Computed properties of La3RuSi (Pm-3m)

This crystal was built from La3RuSn (Pm-3m) by replacing Sn by Si.

We optimised the atoms and lattice with plane-wave r2SCAN in VASP, keeping the symmetry. For comparison we relaxed it with the hybrid HSE06 (VASP) and PBEsol (VASP).

Computing times, on virtual CPUs of a shared Intel Xeon server
Method | k-points | One run
r2SCAN (VASP) | 7×7×7 | not given
PBEsol (VASP) | 7×7×7 | not given
SCAN (VASP) | 7×7×7 | not given
HSE06 (VASP) | 6×6×6 | not given
PBEsol+DMFT (w2dynamics) | 10×10×10 | 6.5 min on 8 CPUs
One run is the wall time to compute the 5-atom cell from scratch, at fixed geometry with those k-points, plus any analysis of its bands, orbitals and charges, which differs between methods. HSE06 (VASP) takes its exact exchange from every second k-point along each axis. DMFT's k-points and times are for primitive cells, which can have fewer atoms, and one run covers its bands and all the iterations of its loop.

A machine-learned potential finds that this structure, once disturbed, distorts and gains at least 184 meV per atom. HSE06 tends to make a metal's bands too wide and its moments too large, so a GGA is often nearer to measurement. The density of states is a broadened average over interpolated bands, and can be 20% or more from the value at the Fermi level itself.

Formation energy (eV/atom): r2SCAN gives −0.276, HSE06 gives −0.248, PBEsol gives −0.140
Volume per atom (Å³): r2SCAN gives 30.93, HSE06 gives 30.86, PBEsol gives 29.87
Bulk modulus (GPa): r2SCAN gives 59, PBEsol gives 61
Density of states at E_F (states/eV per atom): r2SCAN gives 0.49, HSE06 gives 0.37, PBEsol gives 0.56
Shear modulus (GPa): r2SCAN gives 27, PBEsol gives 27
Debye temperature from elasticity (K): r2SCAN gives 229, PBEsol gives 226

It has no band gap in r2SCAN. It has none in HSE06 either. The machine-learned potential PET-OMAD-S disagrees on the Debye temperature from elasticity, giving 153 K. PBEsol in the program GPAW has no result, as it didn't converge within the allowed steps. WC in the program GPAW has no result, as it didn't converge within the allowed steps. Dynamical mean-field theory (PBEsol+DMFT in w2dynamics; U = 4.7 eV and J = 0.62 eV on Ru d; no 4f states) describes the paramagnet at 600 K. Such results depend on U and J. The paramagnet is a Fermi liquid. It has a mass enhancement of 1.0 and no large unscreened d moment.

At 0 K, PBEsol finds it unstable, with imaginary vibration at the zone centre (down to 38i cm⁻¹).

data_La3RuSi
_symmetry_space_group_name_H-M 'Pm-3m'
_symmetry_Int_Tables_number 221
_cell_length_a 5.368
_cell_length_b 5.368
_cell_length_c 5.368
_cell_angle_alpha 90
_cell_angle_beta 90
_cell_angle_gamma 90
loop_
_atom_site_label
_atom_site_fract_x
_atom_site_fract_y
_atom_site_fract_z
Ru1 0.5 0.5 0.5
Si1 0 0 0
La1 0 0.5 0.5